Computed properties of VWN2 (Pmm2)

The starting structure is that of WN (P-6m2), with half of the W replaced by V in one ordered arrangement.

Quantum ESPRESSO relaxed the cell in LDA, with GBRV 1.5 ultrasoft LDA pseudopotentials, cutoffs of 50 Ry for the orbitals and 400 Ry for the density, and Gaussian smearing of 0.1 eV. A copy was also relaxed with the machine-learned potential PET-OMat-S.

Computing times, on virtual CPUs of a shared server
Method | k-points | One run
LDA (Quantum ESPRESSO) | 12×13×7 | 2.8 min on 1 CPU
PET-OMat-S | n/a | under 1 s on 1 CPU
One run is the wall time to compute the 4-atom cell from scratch, at fixed geometry with those k-points, plus any analysis of its bands, orbitals and charges, which differs between methods.

The density of states is a broadened average over interpolated bands, and can be 20% or more from the value at the Fermi level itself. The Fermi velocity is from interpolated bands, which at times puts it 10 to 20% too low.

The crystal is orthorhombic, Pmm2 (No. 25), with a = 2.727 Å, b = 2.782 Å, c = 4.789 Å. Its sites are N 1b (0, 1/2, 0.160), 1a (0, 0, 0.674); V 1c (1/2, 0, 0.003); W 1d (1/2, 1/2, 0.496).

Property | Method and value
Formation energy (eV/atom) | LDA gives −1.130, PET-OMat-S gives −0.786
Volume per atom (Å³) | LDA gives 9.08, PET-OMat-S gives 9.54
Bulk modulus (GPa) | PET-OMat-S gives 355
Density of states at E_F (states/eV per atom) | LDA gives 0.44
Mean Fermi velocity (10⁵ m/s) | LDA gives 4.1

It has no band gap in LDA, and the states at the Fermi level are mainly V d and W d.

At 0 K, PET-OMat-S finds no imaginary vibration in a supercell of 32 atoms.